Tetragonal Fe2Rh3Au3Al4 from first principles

Fe2Rh3Au3Al4 was built from FeRh3Al2 (P4/mmm) by replacing 50% of the Rh by Au in an ordered pattern.

How was it computed?
PBEsol: plane-wave DFT (VASP), gave the structure
MACE-MPA-0: machine-learned potential, relaxed for itself
r2SCAN: meta-GGA DFT (VASP), at the PBEsol geometry

Computing times, on virtual CPUs of a shared Intel Xeon server
Method | k-points | One run
PBEsol (VASP) | 8×8×8 | not given
r2SCAN (VASP) | 8×8×8 | not given
MACE-MPA-0 | n/a | under 1 s on 1 CPU
PBEsol+DMFT (w2dynamics) | 10×10×10 | 12 min on 16 CPUs
One run is the wall time to compute the 12-atom cell from scratch, at fixed geometry with those k-points, plus any analysis of its bands, orbitals and charges, which differs between methods. DMFT's k-points and times are for primitive cells, which can have fewer atoms, and one run covers its bands and all the iterations of its loop.

The cell's proportions changed by 27% as it relaxed. Bulk Fe2Rh3Au3Al4 was computed with parallel spins. At its relaxed geometry under PBEsol, one antiparallel start ends about 350 meV per magnetic atom higher, and no other order was tried. The k-mesh alone can make changes of about 3% in the density of states, so its trend here is hardly resolved.

Where are the atoms?
The crystal is tetragonal (I4/mmm). Its primitive cell in extended XYZ format, in Å:
12
Lattice="2.797 -2.797 0 2.797 2.797 0 -2.797 0 10.8101" pbc="T T T"
Al 0 0 3.566
Al 2.797 0 3.566
Al 0 0 7.244
Al 2.797 0 7.244
Fe 0 0 0
Fe 2.797 0 0
Au 1.399 1.399 5.405
Au 1.399 -1.399 1.757
Au 1.399 -1.399 9.053
Rh 1.399 -1.399 5.405
Rh 1.399 1.399 1.893
Rh 1.399 1.399 8.917

What is known of its stability?
At 0 K, MACE-MPA-0 finds it unstable, with imaginary vibration in a supercell of 48 atoms (down to 26i cm⁻¹).

What does the calculation predict?
Formation energy (eV/atom): PBEsol gives −0.420, MACE-MPA-0 gives −0.416
Spin moment per atom (μB): PBEsol gives 0.53, r2SCAN gives 0.57
Volume per atom (Å³): PBEsol gives 14.10, MACE-MPA-0 gives 14.56
Bulk modulus (GPa): MACE-MPA-0 gives 164

It has no band gap in PBEsol, and the states at the Fermi level are mainly Fe d and Rh d. Dynamical mean-field theory (PBEsol+DMFT in w2dynamics; U = 6.6 eV and J = 0.82 eV on Fe d; U = 4.5 eV and J = 0.67 eV on Rh d) describes the paramagnet at 600 K. Such results depend on U and J. The paramagnet is a metal whose carriers scatter strongly off the large moments of Fe, so no mass enhancement is given. It has unscreened d moments of up to 2.7 μB.